Relaxed structures: W5Mo2

Films of W5Mo2 with (100) faces were cut to different thicknesses. Each has the bulk's composition, and bare surfaces. The in-plane lattice was held at the bulk's, and all atoms relaxed.

W5Mo2 (Fmmm), relaxed in r2SCAN:
{"group": "Fmmm", "cell": {"a": 3.161, "b": 4.479, "c": 31.317}, "sites": [["Mo", "8i", 0, 0, 0.2855], ["W", "4a", 0, 0, 0], ["W", "8i", 0, 0, 0.1432], ["W", "8i", 0, 0, 0.4284]]}

W5Mo2 (Fmmm), relaxed in PBEsol:
{"group": "Fmmm", "cell": {"a": 3.145, "b": 4.453, "c": 31.167}, "sites": [["Mo", "8i", 0, 0, 0.2854], ["W", "4a", 0, 0, 0], ["W", "8i", 0, 0, 0.1434], ["W", "8i", 0, 0, 0.4283]]}

The (100) surface of W5Mo2 (Fmmm), 4.7 Å film, relaxed in r2SCAN:
21
Lattice="4.4788 0 0 -2.2394 15.6585 0 0 0 16.1454" pbc="T T F"
W 2.239 0 6.513
W 0 1.91 6.513
W 2.239 13.748 6.513
W 2.239 4.664 6.738
Mo 0 6.282 6.743
Mo 2.239 9.377 6.743
W 0 10.994 6.738
W 0 0 8.073
W 2.239 2.116 8.073
W 0 4.094 8.073
Mo 2.239 6.823 8.073
Mo 0 8.836 8.073
W 2.239 11.565 8.073
W 0 13.542 8.073
W 2.239 4.664 9.407
Mo 0 6.282 9.402
Mo 2.239 9.377 9.402
W 0 10.994 9.407
W 2.239 0 9.633
W 0 1.91 9.633
W 2.239 13.748 9.633

The (100) surface of W5Mo2 (Fmmm), 4.7 Å film, relaxed in PBEsol:
21
Lattice="4.4525 0 0 -2.2263 15.5835 0 0 0 16.1454" pbc="T T F"
W 2.226 0 6.529
W 0 1.925 6.525
W 2.226 13.659 6.525
W 2.226 4.657 6.734
Mo 0 6.259 6.743
Mo 2.226 9.324 6.743
W 0 10.926 6.734
W 0 0 8.073
W 2.226 2.125 8.073
W 0 4.079 8.073
Mo 2.226 6.812 8.073
Mo 0 8.772 8.073
W 2.226 11.504 8.073
W 0 13.458 8.073
W 2.226 4.657 9.412
Mo 0 6.259 9.403
Mo 2.226 9.324 9.403
W 0 10.926 9.412
W 2.226 0 9.617
W 0 1.925 9.62
W 2.226 13.659 9.62

The (100) surface of W5Mo2 (Fmmm), 6.3 Å film, relaxed in r2SCAN:
28
Lattice="4.4788 0 0 -2.2394 15.6585 0 0 0 17.7181" pbc="T T F"
W 2.239 0 6.624
W 0 2.522 6.583
W 2.239 4.207 6.579
W 0 11.451 6.579
W 2.239 13.137 6.583
Mo 0 6.653 6.662
Mo 2.239 9.005 6.662
W 0 0 7.944
Mo 2.239 6.761 7.964
Mo 0 8.897 7.964
W 2.239 2.171 8.056
W 0 4.528 8.068
W 2.239 11.131 8.068
W 0 13.487 8.056
W 0 2.171 9.662
W 2.239 4.528 9.65
W 0 11.131 9.65
W 2.239 13.487 9.662
W 2.239 0 9.774
Mo 0 6.761 9.754
Mo 2.239 8.897 9.754
W 0 0 11.094
W 2.239 2.522 11.136
W 0 4.207 11.139
Mo 2.239 6.653 11.056
Mo 0 9.005 11.056
W 2.239 11.451 11.139
W 0 13.137 11.136

The (100) surface of W5Mo2 (Fmmm), 6.3 Å film, relaxed in PBEsol:
28
Lattice="4.4525 0 0 -2.2263 15.5835 0 0 0 17.7181" pbc="T T F"
W 2.226 0 6.626
W 0 2.495 6.595
W 2.226 4.209 6.591
W 0 11.374 6.591
W 2.226 13.088 6.595
Mo 0 6.625 6.675
Mo 2.226 8.958 6.675
W 0 0 7.955
Mo 2.226 6.727 7.976
Mo 0 8.857 7.976
W 2.226 2.161 8.057
W 0 4.509 8.071
W 2.226 11.074 8.071
W 0 13.422 8.057
W 2.226 4.509 9.647
W 0 11.074 9.647
W 0 2.161 9.661
Mo 0 6.727 9.742
Mo 2.226 8.857 9.742
W 2.226 13.422 9.661
W 2.226 0 9.763
Mo 2.226 6.625 11.043
Mo 0 8.958 11.043
W 0 0 11.092
W 2.226 2.495 11.124
W 0 4.209 11.127
W 2.226 11.374 11.127
W 0 13.088 11.124

The (100) surface of W5Mo2 (Fmmm), 7.9 Å film, relaxed in r2SCAN:
35
Lattice="4.4788 0 0 -2.2394 15.6585 0 0 0 19.2908" pbc="T T F"
W 2.239 0 6.557
W 0 1.93 6.552
W 2.239 4.725 6.618
Mo 0 6.43 6.571
Mo 2.239 9.229 6.571
W 0 10.934 6.618
W 2.239 13.728 6.552
W 2.239 2.239 8.013
W 0 13.42 8.013
W 0 0 8.116
W 0 4.431 8.056
Mo 2.239 6.733 8.066
Mo 0 8.926 8.066
W 2.239 11.227 8.056
W 2.239 0 9.645
W 0 2.239 9.645
W 2.239 4.477 9.645
Mo 0 6.679 9.645
Mo 2.239 8.979 9.645
W 0 11.182 9.645
W 2.239 13.419 9.645
W 0 0 11.175
W 0 4.431 11.235
Mo 2.239 6.733 11.224
Mo 0 8.926 11.224
W 2.239 11.227 11.235
W 2.239 2.239 11.278
W 0 13.42 11.278
W 2.239 0 12.734
W 0 1.93 12.738
W 2.239 4.725 12.673
Mo 0 6.43 12.719
Mo 2.239 9.229 12.719
W 0 10.934 12.673
W 2.239 13.728 12.738

The (100) surface of W5Mo2 (Fmmm), 7.9 Å film, relaxed in PBEsol:
35
Lattice="4.4525 0 0 -2.2263 15.5835 0 0 0 19.2908" pbc="T T F"
W 2.226 0 6.633
W 0 2.107 6.62
W 2.226 4.717 6.626
Mo 0 6.418 6.597
Mo 2.226 9.165 6.597
W 0 10.867 6.626
W 2.226 13.477 6.62
W 2.226 2.243 8.026
W 0 13.341 8.026
W 0 0 8.074
W 0 4.411 8.069
Mo 2.226 6.719 8.076
Mo 0 8.865 8.076
W 2.226 11.172 8.069
W 2.226 0 9.645
W 0 2.206 9.645
W 2.226 4.468 9.645
Mo 0 6.654 9.645
Mo 2.226 8.93 9.645
W 0 11.115 9.645
W 2.226 13.378 9.645
W 0 0 11.217
W 0 4.411 11.222
Mo 2.226 6.719 11.215
Mo 0 8.865 11.215
W 2.226 11.172 11.222
W 2.226 2.243 11.265
W 0 13.341 11.265
W 2.226 0 12.658
W 0 2.107 12.671
W 2.226 4.717 12.665
Mo 0 6.418 12.694
Mo 2.226 9.165 12.694
W 0 10.867 12.665
W 2.226 13.477 12.671
